Relaxed structures: AgBSi

In AgBSi, every Ag atom was replaced by Cu or Au. Each began in the structure of AgBSi, and the atoms and the lattice relaxed within its symmetry.

AuBSi (P63/mmc), held on the lattice of AgBSi, relaxed in PBEsol (VASP):
{"group": "P6_3/mmc", "cell": {"a": 3.43, "c": 8.097}, "sites": [["Au", "2a", 0, 0, 0], ["B", "2c", "1/3", "2/3", 0.25], ["Si", "2d", "1/3", "2/3", 0.75]]}
